Tetragonal Nd2Ni6As5 from first principles

The starting structure is that of Sr2Cu6P5 (I4/mmm), with Sr replaced by Nd, Cu replaced by Ni, and P replaced by As.

VASP relaxed the atoms and the lattice in PBE, with PBE PAW potentials (Ni_pv, As, Nd_3), a 520 eV cutoff, Gaussian smearing of 0.1 eV and 6×6×6 k-points along the computed cell's own vectors. The spins are collinear and spin–orbit coupling is left out, so no moment has an orbital part. An atom's moment is the part within a sphere round it, so the atoms' moments needn't add up to the cell's.

Computing times, on virtual CPUs of a shared Intel Xeon server
Method | k-points | Work | Runs | Total CPU time
PBE (VASP) | 6×6×6 | 1 cell of 13 atoms, relaxed | 6 | 3.5 h
A total includes any relaxation, mostly from another method's geometry, and further runs for band edges, spin states, other properties or references, whose cells and meshes can differ.

The 4f electrons of Nd are frozen in the core, as in Nd³⁺, so no computed moment includes theirs. By Hund's rules the free ion has 3.27 μB, from spin and orbit together, and a crystal's field can lower that. The PBE formation energy is against the pure elements, each relaxed by the same method, and has no fitted corrections. In a test on known compounds, such values lay typically 0.05 eV per atom from measured enthalpies, and over 0.18 in one case of ten. It doesn't show whether the crystal is stable against other compounds.

The crystal is tetragonal (I4/mmm). Its 13-atom cell in extended XYZ format, in Å:
13
Lattice="0 -4.0666 0 -4.0666 0 0 2.0333 -2.0333 -12.6778" pbc="T T T"
Ni 0 -2.033 -1.304
Ni -2.033 -4.067 -1.304
Ni -2.033 -4.067 -11.374
Ni 0 -2.033 -11.374
Ni -2.033 -4.067 -6.339
Ni 0 -2.033 -6.339
As -2.033 -2.033 0
As 0 -4.067 -2.482
As -2.033 -2.033 -10.196
As 0 -4.067 -5.135
As -2.033 -2.033 -7.543
Nd 0 -4.067 -8.837
Nd -2.033 -2.033 -3.841

Spin moments in μB, without the 4f electrons of Nd, in the same order of atoms:
PBE: 0.00 0.00 0.00 0.00 0.00 0.00 0.00 0.00 0.00 0.00 0.00 0.00 0.00

Net spin moment of the 13-atom cell, without the 4f electrons of Nd: PBE gives 0.00 μB
Formation energy: PBE gives −0.647 eV/atom
Volume: PBE gives 16.13 Å³ per atom

In PBE the state given has no atom with a moment of 0.1 μB or more, and no gap or one of under 0.1 eV. Its spins started with sizes of 1.5 μB on Ni. The crystal was first relaxed from a start with parallel spins, and two other patterns of signs were then tried at that geometry. Both ended with much the same moments as the first. An order that wasn't tried may lie lower. The relaxation kept the symmetry of the atoms and their starting spins. Any distortions of under 0.02 Å were then averaged out.